Hexagonal RbNaRhH6 from first principles

RbNaRhH6 was modelled from RbNaIrF6 (P312) by replacing Ir by Rh, then replacing F by H.

Method
We optimised the atoms and lattice with plane-wave r2SCAN in our DFT code, keeping the symmetry. We then ran LDA+SOC (VASP) on the result. For comparison we relaxed it with the hybrid HSE06 (our DFT code) and PBEsol (our DFT code).

Computing times, on virtual CPUs of a shared AMD EPYC server
Method | k-points | One run
r2SCAN (our DFT code) | 6×6×5 | 43 s on 1 CPU
PBEsol (our DFT code) | 6×6×5 | 28 s on 1 CPU
LDA+SOC (VASP) | 6×6×5 | not given
MS2 (VASP) | 6×6×5 | not given
HSE06 (our DFT code) | 6×6×5 | 53 s on 4 CPUs
HSEsol (our DFT code) | 6×6×5 | 51 s on 4 CPUs
PBEsol+DMFT (w2dynamics) | 6×8×8 | not given
One run is the wall time to compute the 9-atom cell from scratch, at fixed geometry with those k-points, plus any analysis of its bands, orbitals and charges, which differs between methods. DMFT's k-points and times are for primitive cells, which can have fewer atoms, and one run covers its bands and all the iterations of its loop.

r2SCAN tends to overstate a metal's moments. HSE06 tends to make a metal's bands too wide and its moments too large, so a GGA is often nearer to measurement. The density of states is a broadened average over interpolated bands, and can be 20% or more from the value at the Fermi level itself. The spins were started parallel, and another order may lie lower.

Structure
The crystal is hexagonal (P-6m2). Its primitive cell in extended XYZ format, in Å:
9
Lattice="5.413 0 0 -2.7065 4.6878 0 0 0 5.2703" pbc="T T T"
H 2.707 0.376 3.751
H 3.734 2.156 3.751
H 1.679 2.156 3.751
H 3.734 2.156 1.52
H 2.707 0.376 1.52
H 1.679 2.156 1.52
Na 0 3.125 2.635
Rb 0 0 0
Rh 2.707 1.563 2.635

Properties
Property | r2SCAN | HSE06 | PBEsol | LDA+SOC
Formation energy (eV/atom) | −0.108 | −0.095 | −0.096 | n/a
Spin moment per atom (μB) | 0.11 | 0.11 | 0.04 | 0.00
Volume per atom (Å³) | 14.86 | 15.20 | 14.14 | n/a
Density of states at E_F (states/eV per atom) | 0.23 | 0.16 | 0.48 | 0.51
Highest phonon at Γ (cm⁻¹) | n/a | 2031 | 1918 | n/a

It has no band gap in r2SCAN, and the states at the Fermi level are mainly Rh d and H s. It has none in HSE06 or HSEsol either. The machine-learned potential SevenNet-0 disagrees on the formation energy, giving −0.274 eV/atom. Dynamical mean-field theory (PBEsol+DMFT in w2dynamics; U = 4.5 eV and J = 0.67 eV on Rh d) describes the paramagnet at 600 K. Such results depend on U and J. The paramagnet is a Fermi liquid. It has a mass enhancement of 1.2 and no large unscreened d moment.

Stability
At 0 K, r2SCAN finds a vibration that is very soft or unstable.